Triclinic Hf3FeNi6 from first principles

The starting structure is that of Hf3Ni7 (P-1), with the Ni on one of its sites replaced by Fe.

VASP relaxed the atoms and the lattice in PBE, with PBE PAW potentials (Fe_pv, Ni_pv, Hf_pv), a 520 eV cutoff, Gaussian smearing of 0.1 eV and 5×5×4 k-points along the computed cell's own vectors. The spins are collinear and spin–orbit coupling is left out, so no moment has an orbital part. An atom's moment is the part within a sphere round it, so the atoms' moments needn't add up to the cell's. In a test, such moments on V to Ni lay typically 0.2 to 0.4 μB from measured ordered moments. In a test, a search of spin orders like the one below ended with antiparallel spins for three in four known antiferromagnets, and with parallel ones for seven in eight ferromagnets.

Computing times, on virtual CPUs of a shared server
Method | k-points | Work | Runs | Total CPU time
PBE (VASP) | 5×5×4 | 1 cell of 20 atoms, relaxed | 4 | 12 h
A total includes any relaxation, mostly from another method's geometry, and further runs for band edges, spin states, other properties or references, whose cells and meshes can differ.

The PBE formation energy is against the pure elements, each relaxed by the same method, and has no fitted corrections. In a test on known compounds, such values lay typically 0.05 eV per atom from measured enthalpies, and over 0.18 in one case of ten. It doesn't show whether the crystal is stable against other compounds.

The crystal is triclinic (P-1). Its 20-atom cell in extended XYZ format, in Å:
20
Lattice="6.5177 -0.027 0.0343 -2.5587 6.0611 -0.0275 -1.8732 -2.6246 6.8539" pbc="T T T"
Fe -0.475 4.725 0.82
Fe 2.561 -1.315 6.041
Ni 1.043 1.705 3.43
Ni 0 0 0
Ni 4.465 -0.207 1.521
Ni -2.379 3.617 5.339
Ni 2.711 -0.144 3.188
Ni -0.625 3.553 3.673
Ni 0.754 -0.096 5.03
Ni 1.331 3.505 1.831
Ni -1.396 -0.208 6.205
Ni 3.482 3.617 0.656
Ni -1.334 0.88 3.803
Ni 3.42 2.529 3.057
Hf -0.259 2.159 5.975
Hf 2.345 1.25 0.886
Hf 3.043 1.23 5.412
Hf -0.958 2.18 1.449
Hf 1.831 4.268 4.296
Hf 0.255 -0.859 2.564

Spin moments in μB, in the same order of atoms:
PBE: 0.68 0.68 0.03 0.02 0.01 0.01 0.06 0.06 0.04 0.04 0.01 0.01 0.00 0.00 −0.06 −0.06 −0.05 −0.05 −0.05 −0.05

Net spin moment of the 20-atom cell: PBE gives 1.15 μB
Formation energy: PBE gives −0.429 eV/atom
Volume: PBE gives 13.52 Å³ per atom

In PBE the state given has parallel spins, and no gap or one of under 0.1 eV. Its spins started with sizes of 3 μB on Fe and 1.5 μB on Ni. The crystal was first relaxed from a start with parallel spins, and one other pattern of signs was then tried at that geometry. The first state is the one given. The other had antiparallel spins that cancel, and lay 3 meV per atom of Fe above it. So small a difference leaves the true order open. The relaxation kept the symmetry of the atoms and their starting spins. Any distortions of under 0.02 Å were then averaged out.